Monoclinic Sc2In2GaN5 from first principles

Sc2In2GaN5 was derived from Sc2In2AlN5 (Cm; itself made from ScN by substitution) by replacing Al by Ga.

Structure relaxed by PBEsol in our DFT code. Also run on that structure: the hybrid HSEsol (our DFT code) and MS2 (VASP). Relaxed separately: the machine-learned potential PET-OMat-S+D3(BJ).

Computing times, on virtual CPUs of a shared Intel Xeon (Granite Rapids) server
Method | k-points | One run
PBEsol (our DFT code) | 8×8×8 | 3.1 min on 1 CPU
MS2 (VASP) | 8×8×8 | not given
HSEsol (our DFT code) | 5×5×5 | 86 s on 8 CPUs
PET-OMat-S+D3(BJ) | n/a | under 1 s on 1 CPU
One run is the wall time to compute the 10-atom cell from scratch, at fixed geometry with those k-points, plus any analysis of its bands, orbitals and charges, which differs between methods.

The crystal is monoclinic (Cm). Its primitive cell in POSCAR format:
Sc2In2GaN5
1.0
0 -3.1917 0
-5.2249 1.5959 -0.0158
-1.4455 1.5959 -6.8398
N Ga Sc In
5 1 2 2
Direct
0.8077 0.9144 0.701
0.9935 0.4919 0.4951
0.2077 0.1242 0.2912
0.3954 0.6851 0.1058
0.597 0.2852 0.9088
0.7982 0.3982 0.1981
0.002 0.0005 0.0036
0.3985 0.2033 0.5937
0.2004 0.5964 0.8044
0.5996 0.8008 0.3985

Sc has 6 N at 2.19 to 2.33 Å; In has 6 N at 2.25 to 2.34 Å; Ga has 6 N at 2.15 to 2.23 Å.

Property | Method and value
Band gap (eV) | PBEsol gives 1.68, HSEsol gives 2.79, MS2 gives 1.84
Formation energy (eV/atom) | PBEsol gives −0.730, PET-OMat-S+D3(BJ) gives −0.785
Volume per atom (Å³) | PBEsol gives 11.40, PET-OMat-S+D3(BJ) gives 11.52
Mean static permittivity | PBEsol gives 57.8
Bulk modulus (GPa) | PBEsol gives 196, PET-OMat-S+D3(BJ) gives 185
Harmonic-mean electron mass (m_e) | PBEsol gives 0.202, MS2 gives 0.195
Harmonic-mean hole mass (m_e) | PBEsol gives 0.47, MS2 gives 0.47
Mean electronic permittivity | PBEsol gives 9.37

In PBEsol the gap is indirect; the valence edge is mainly N p.

At 0 K, PBEsol finds no imaginary vibration at the zone centre.